Magnetic moments of Y3Fe2Si3 (Cmcm)

The starting structure is Materials Project mp-1207786.

VASP relaxed the atoms and the lattice in PBE, with PBE PAW potentials (Si, Fe_pv, Y_sv), a 520 eV cutoff, Gaussian smearing of 0.1 eV and 7×7×2 k-points along the computed cell's own vectors. The spins are collinear and spin–orbit coupling is left out, so no moment has an orbital part. An atom's moment is the part within a sphere round it, so the atoms' moments needn't add up to the cell's. In a test, a search of spin orders like the one below ended with antiparallel spins for three in four known antiferromagnets, and with parallel ones for seven in eight ferromagnets.

Computing times, on virtual CPUs of a shared Intel Xeon server
Method | k-points | Work | Runs | Total CPU time
PBE (VASP) | 7×7×2 | 1 cell of 16 atoms, relaxed | 4 | 3.3 h
A total includes any relaxation, mostly from another method's geometry, and further runs for band edges, spin states, other properties or references, whose cells and meshes can differ.

The PBE formation energy is against the pure elements, each relaxed by the same method, and has no fitted corrections. In a test on known compounds, such values lay typically 0.05 eV per atom from measured enthalpies, and over 0.18 in one case of ten. It doesn't show whether the crystal is stable against other compounds.

The crystal is orthorhombic (Cmcm). Its 16-atom cell in JSON:
{"lattice_angstrom": [[2.0394, -5.2734, 0.0], [2.0394, 5.2734, 0.0], [0.0, 0.0, 13.6099]], "species": ["Si", "Si", "Si", "Si", "Si", "Si", "Fe", "Fe", "Fe", "Fe", "Y", "Y", "Y", "Y", "Y", "Y"], "fractional": [[0.3248, 0.6752, 0.25], [0.6752, 0.3248, 0.75], [0.6269, 0.3731, 0.0402], [0.3731, 0.6269, 0.9598], [0.3731, 0.6269, 0.5402], [0.6269, 0.3731, 0.4598], [0.7845, 0.2155, 0.5803], [0.2155, 0.7845, 0.4197], [0.2155, 0.7845, 0.0803], [0.7845, 0.2155, 0.9197], [0.6363, 0.3637, 0.25], [0.3637, 0.6363, 0.75], [0.9198, 0.0802, 0.1117], [0.0802, 0.9198, 0.8883], [0.0802, 0.9198, 0.6117], [0.9198, 0.0802, 0.3883]]}

Spin moments in μB, in the same order of atoms:
PBE: 0.00 0.00 0.00 0.00 0.00 0.00 0.00 0.00 0.00 0.00 0.00 0.00 0.00 0.00 0.00 0.00

Property | Method and value
Net spin moment of the 16-atom cell | PBE gives 0.00 μB
Formation energy | PBE gives −0.678 eV/atom
Volume | PBE gives 18.30 Å³ per atom

In PBE the state given has no atom with a moment of 0.1 μB or more, and no gap or one of under 0.1 eV. Its spins started with sizes of 3 μB on Fe. The crystal was first relaxed from a start with parallel spins, and two other patterns of signs were then tried at that geometry. The first state is the one given. The nearest other had antiparallel spins that cancel, and lay within 1 meV per atom of Fe of it, above or below. So small a difference leaves the true order open. The relaxation kept the symmetry of the atoms and their starting spins. Any distortions of under 0.02 Å were then averaged out.